CaZrPd6B (P4mm)

CaZrPd6B was built from CaZrPt6B (P4mm; itself made from Er2Pd6B by substitution) by replacing Pt by Pd.

We optimised the atoms and lattice with plane-wave PBEsol in VASP, keeping the symmetry. For comparison we relaxed it with the machine-learned potential PET-OMat-S.

Computing times, on virtual CPUs of a shared server
Method | k-points | One run
PBEsol (VASP) | 7×7×3 | 1.9 min on 1 CPU
LAK (VASP) | 7×7×3 | 7.7 min on 2 CPUs
PET-OMat-S | n/a | under 1 s on 1 CPU
One run is the wall time to compute the 9-atom cell from scratch, at fixed geometry with those k-points, plus any analysis of its bands, orbitals and charges, which differs between methods.

The density of states is a broadened average over interpolated bands, and can be 20% or more from the value at the Fermi level itself. The orbitals' densities at the program's own Fermi level add up to more than the PBEsol density of states. Two such values in three are over 10% too low, and some by half.

The crystal is tetragonal (P4mm). Its primitive cell in JSON:
{"lattice_angstrom": [[3.9897, 0.0, 0.0], [0.0, -3.9897, 0.0], [0.0, 0.0, -8.722]], "species": ["B", "Ca", "Zr", "Pd", "Pd", "Pd", "Pd", "Pd", "Pd"], "fractional": [[0.5, 0.5, 0.0582], [0.0, 0.0, 0.2379], [0.0, 0.0, 0.7252], [0.5, 0.5, 0.2909], [0.5, 0.5, 0.7374], [0.5, 0.0, 0.9629], [0.5, 0.0, 0.5123], [0.0, 0.5, 0.9629], [0.0, 0.5, 0.5123]]}

At 0 K, PET-OMat-S finds almost no stiffness against one strain.

Method | Formation energy (eV/atom) | Volume per atom (Å³) | Density of states at E_F (states/eV per atom)
PBEsol | −0.672 | 15.43 | 0.30
PET-OMat-S | −0.664 | 16.14 | n/a

It has no band gap in PBEsol.